Relaxed structures: TiO2

Films of TiO2 with (001) faces were cut to different thicknesses. Each has the bulk's composition, and bare surfaces. The in-plane lattice was held at the bulk's, and all atoms relaxed.

The (001) surface of TiO2 (Pnma), 9.0 Å film, relaxed in PBEsol:
12
Lattice="5.9028 0 0 0 3.7164 0 0 0 20.5351" pbc="T T F"
O 3.027 0.929 6.408
Ti 3.013 2.787 6.982
O 1.563 2.787 8.019
O 4.46 2.787 8.055
Ti 0.057 2.787 9.039
O 0.156 0.929 9.531
O 5.747 2.787 11.004
Ti 5.846 0.929 11.496
O 1.442 0.929 12.48
O 4.34 0.929 12.516
Ti 2.89 0.929 13.554
O 2.876 2.787 14.127

The (001) surface of TiO2 (Pnma), 13.5 Å film, relaxed in PBEsol:
18
Lattice="5.9028 0 0 0 3.7164 0 0 0 25.0345" pbc="T T F"
O 3.054 0.929 6.404
Ti 3.035 2.787 6.976
O 1.586 2.787 8.007
O 4.485 2.787 8.054
Ti 0.078 2.787 9.037
O 0.218 0.929 9.527
O 5.684 2.787 10.993
Ti 5.858 0.929 11.485
O 1.453 0.929 12.431
O 4.405 0.929 12.603
Ti 2.907 0.929 13.549
O 2.733 2.787 14.042
O 3.17 0.929 15.507
Ti 3.029 2.787 15.998
O 1.534 2.787 16.98
O 4.537 2.787 17.027
Ti 0.083 2.787 18.058
O 0.102 0.929 18.631

The (001) surface of TiO2 (Pnma), 18.0 Å film, relaxed in PBEsol:
24
Lattice="5.9028 0 0 0 3.7164 0 0 0 29.5338" pbc="T T F"
O 3.042 0.929 6.4
Ti 3.022 2.787 6.972
O 1.572 2.787 8.002
O 4.472 2.787 8.051
Ti 0.065 2.787 9.032
O 0.209 0.929 9.523
O 5.666 2.787 10.987
Ti 5.844 0.929 11.479
O 1.437 0.929 12.425
O 4.387 0.929 12.597
Ti 2.894 0.929 13.545
O 2.698 2.787 14.034
O 3.205 0.929 15.5
Ti 3.009 2.787 15.989
O 1.516 2.787 16.937
O 4.466 2.787 17.109
Ti 0.059 2.787 18.055
O 0.237 0.929 18.546
O 5.693 2.787 20.011
Ti 5.838 0.929 20.502
O 1.43 0.929 21.483
O 4.33 0.929 21.532
Ti 2.881 0.929 22.562
O 2.861 2.787 23.134
